Relaxed structures: Sc3InN4

The Sc and In atoms of Sc3InN4 were arranged in different patterns on the sites that they share. All patterns used one cell of 16 atoms with 8 of these sites, and the atoms and the lattice relaxed.

Sc3InN4 (P2/m), relaxed in PBE (VASP):
{"group": "P2/m", "cell": {"a": 5.6, "b": 3.231, "c": 10.696, "beta": 99.69}, "sites": [["In", "2n", 0.1235, 0.5, 0.8707], ["N", "1a", 0, 0, 0], ["N", "1e", 0.5, 0.5, 0], ["N", "1f", 0, 0.5, 0.5], ["N", "1g", 0.5, 0, 0.5], ["N", "2m", 0.2532, 0, 0.7422], ["N", "2n", 0.2629, 0.5, 0.2539], ["Sc", "2m", 0.1275, 0, 0.3768], ["Sc", "2m", 0.3759, 0, 0.1254], ["Sc", "2n", 0.3746, 0.5, 0.6238]]}
